Relaxed structures: W2S3Se

In W2S3Se, one Se atom in 6 was replaced by As, Br or Sb. All runs used one cell of 36 atoms, in which the atoms and the lattice relaxed.

As substituting for Se in W2S3Se (P-3m1), 1 in 6, relaxed in PBE+D3(BJ):
{"group": "P31m", "cell": {"a": 5.525, "c": 24.36}, "sites": [["As", "1a", 0, 0, 0.0592], ["S", "1a", 0, 0, 0.1949], ["S", "1a", 0, 0, 0.5592], ["S", "1a", 0, 0, 0.6873], ["S", "2b", "1/3", "2/3", 0.1945], ["S", "2b", "1/3", "2/3", 0.5592], ["S", "2b", "1/3", "2/3", 0.6873], ["S", "3c", 0, 0.3333, 0.4398], ["S", "3c", 0, 0.3334, 0.3117], ["S", "3c", 0, 0.3334, 0.8061], ["Se", "2b", "1/3", "2/3", 0.061], ["Se", "3c", 0, 0.3326, 0.9407], ["W", "1a", 0, 0, 0.3757], ["W", "1a", 0, 0, 0.8697], ["W", "2b", "1/3", "2/3", 0.3757], ["W", "2b", "1/3", "2/3", 0.8697], ["W", "3c", 0, 0.3309, 0.1316], ["W", "3c", 0, 0.3333, 0.6233]]}

Br substituting for Se in W2S3Se (P-3m1), 1 in 6, relaxed in PBE+D3(BJ):
{"group": "P31m", "cell": {"a": 5.508, "c": 24.703}, "sites": [["Br", "1a", 0, 0, 0.0597], ["S", "1a", 0, 0, 0.1933], ["S", "1a", 0, 0, 0.5594], ["S", "1a", 0, 0, 0.6862], ["S", "2b", "1/3", "2/3", 0.1975], ["S", "2b", "1/3", "2/3", 0.5594], ["S", "2b", "1/3", "2/3", 0.6862], ["S", "3c", 0, 0.333, 0.3144], ["S", "3c", 0, 0.3335, 0.4412], ["S", "3c", 0, 0.3338, 0.8041], ["Se", "2b", "1/3", "2/3", 0.0609], ["Se", "3c", 0, 0.3332, 0.9373], ["W", "1a", 0, 0, 0.3778], ["W", "1a", 0, 0, 0.867], ["W", "2b", "1/3", "2/3", 0.3777], ["W", "2b", "1/3", "2/3", 0.8671], ["W", "3c", 0, 0.3334, 0.6228], ["W", "3c", 0, 0.3479, 0.1332]]}

Sb substituting for Se in W2S3Se (P-3m1), 1 in 6, spin-polarized, relaxed in PBE+D3(BJ):
{"group": "P31m", "cell": {"a": 5.512, "c": 24.783}, "sites": [["S", "1a", 0, 0, 0.1985], ["S", "1a", 0, 0, 0.5591], ["S", "1a", 0, 0, 0.6853], ["S", "2b", "1/3", "2/3", 0.1991], ["S", "2b", "1/3", "2/3", 0.5591], ["S", "2b", "1/3", "2/3", 0.6853], ["S", "3c", 0, 0.3325, 0.8021], ["S", "3c", 0, 0.3332, 0.3153], ["S", "3c", 0, 0.3334, 0.4415], ["Sb", "1a", 0, 0, 0.052], ["Se", "2b", "1/3", "2/3", 0.0657], ["Se", "3c", 0, 0.3352, 0.9347], ["W", "1a", 0, 0, 0.3785], ["W", "1a", 0, 0, 0.8652], ["W", "2b", "1/3", "2/3", 0.3784], ["W", "2b", "1/3", "2/3", 0.8644], ["W", "3c", 0, 0.3333, 0.1366], ["W", "3c", 0, 0.3333, 0.6222]]}
